Monoclinic Rb3NaLi4O4 from first principles

Rb3NaLi4O4 was modelled from RbLiO (Pnma) by replacing 25% of the Rb by Na in an ordered pattern.

Method
PBEsol: plane-wave DFT (VASP), gave the structure
SevenNet-0: machine-learned potential, relaxed for itself

Computing times, on virtual CPUs of a shared server
Method | k-points | One run
PBEsol (VASP) | 4×8×3 | 3.7 min on 1 CPU
SevenNet-0 | n/a | under 1 s on 1 CPU
One run is the wall time to compute the 12-atom cell from scratch, at fixed geometry with those k-points, plus any analysis of its bands, orbitals and charges, which differs between methods.

A machine-learned potential finds that this structure, once disturbed, distorts and gains at least 23 meV per atom.

Structure
The crystal is monoclinic (Pm). Its primitive cell in POSCAR format:
Rb3NaLi4O4
1.0
6.2125 0 0.0982
0 3.4591 0
0.1357 0 8.7821
Li O Na Rb
4 4 1 3
Direct
0.8904 0.75 0.5001
0.6148 0.25 0.9928
0.3944 0.75 0.9784
0.0953 0.25 0.5223
0.808 0.25 0.4379
0.7152 0.75 0.9442
0.3026 0.25 0.0201
0.183 0.75 0.5672
0.9982 0.25 0.8524
0.0023 0.75 0.1769
0.5013 0.25 0.6843
0.4945 0.75 0.3232

Stability
At 0 K, PBEsol finds it unstable, with imaginary vibration at the zone centre (down to 33i cm⁻¹).

Properties
Property | PBEsol | SevenNet-0
Band gap (eV) | 2.28 | n/a
Formation energy (eV/atom) | −1.429 | −1.381
Volume per atom (Å³) | 15.72 | 17.17
Harmonic-mean electron mass (m_e) | 0.409 | n/a
Long-wavelength refractive index | 1.79 | n/a

In PBEsol the gap is nearly direct; the valence edge is mainly O p; the conduction edge is mainly Rb s and O s.